Relaxed structures: FePSe3

In FePSe3, every Fe atom was replaced by Al or Co. Each began in the structure of FePSe3, and the atoms and the lattice relaxed within its symmetry.

FePSe3 (R-3), unstable to distortion according to a learned potential, relaxed in r2SCAN+rVV10 (VASP):
{"group": "R-3", "cell": {"a": 6.083, "c": 18.737}, "sites": [["Fe", "6c", 0, 0, 0.1659], ["P", "6c", 0, 0, 0.4428], ["Se", "18f", 0.002, 0.6342, 0.4218]]}

FePSe3 (R-3), unstable to distortion according to a learned potential, relaxed in rev-vdW-DF2 (VASP) (doubtful: it relaxed to a cell whose proportions differ from the given one's by over 8%):
{"group": "R-3", "cell": {"a": 6.203, "c": 17.424}, "sites": [["Fe", "6c", 0, 0, 0.1646], ["P", "6c", 0, 0, 0.4374], ["Se", "18f", 0.0035, 0.3787, 0.4193]]}

AlPSe3 (R-3), unstable to distortion according to a learned potential, relaxed in rev-vdW-DF2 (VASP):
{"group": "R-3", "cell": {"a": 6.404, "c": 19.023}, "sites": [["Al", "6c", 0, 0, 0.1659], ["P", "6c", 0, 0, 0.4394], ["Se", "18f", 0.0025, 0.6316, 0.4165]]}

AlPSe3 (R-3), held on the lattice of FePSe3, relaxed in r2SCAN+rVV10 (VASP):
{"group": "R-3", "cell": {"a": 6.084, "c": 18.721}, "sites": [["Al", "6c", 0, 0, 0.1658], ["P", "6c", 0, 0, 0.4393], ["Se", "18f", 0.0028, 0.3757, 0.4143]]}

AlPSe3 (R-3), held on the lattice of FePSe3, relaxed in rev-vdW-DF2 (VASP) (doubtful: it relaxed to a cell whose proportions differ from the given one's by over 8%):
{"group": "R-3", "cell": {"a": 6.203, "c": 17.423}, "sites": [["Al", "6c", 0, 0, 0.164], ["P", "6c", 0, 0, 0.435], ["Se", "18f", 0.0071, 0.377, 0.4098]]}
